Relaxed structures: In2PAs

In In2PAs, a fraction x of the In atoms was replaced by Ga. Every composition used one cell of 8 atoms with 4 of these sites, and the atoms and the lattice relaxed.

In3GaP2As2 (Fmm2), relaxed in PBEsol (GPAW):
{"group": "Fmm2", "cell": {"a": 8.295, "b": 8.319, "c": 11.743}, "sites": [["As", "8c", 0, 0.238, 0.7452], ["Ga", "4a", 0, 0, 0.6203], ["In", "4a", 0, 0, 0.1218], ["In", "8b", 0.25, 0.25, 0.3793], ["P", "8d", 0.2387, 0, 0.5044]]}

InGaPAs (I212121), relaxed in PBEsol (GPAW):
{"group": "I2_12_12_1", "cell": {"a": 5.783, "b": 5.785, "c": 11.507}, "sites": [["As", "4a", 0.2262, 0.5, 0.75], ["Ga", "4c", 0, 0.25, 0.8797], ["In", "4c", 0, 0.25, 0.3786], ["P", "4b", 0.25, 0.0226, 0]]}

InGa3P2As2 (Fmm2), relaxed in PBEsol (GPAW):
{"group": "Fmm2", "cell": {"a": 8.026, "b": 8.043, "c": 11.354}, "sites": [["As", "8d", 0.2383, 0, 0.7453], ["Ga", "4a", 0, 0, 0.8797], ["Ga", "8b", 0.25, 0.25, 0.121], ["In", "4a", 0, 0, 0.379], ["P", "8c", 0, 0.2387, 0.0043]]}

Ga2PAs (P-4m2), relaxed in PBEsol (GPAW):
{"group": "P-4m2", "cell": {"a": 3.949, "c": 5.588}, "sites": [["As", "1a", 0, 0, 0], ["Ga", "2g", 0, 0.5, 0.7418], ["P", "1c", 0.5, 0.5, 0.5]]}
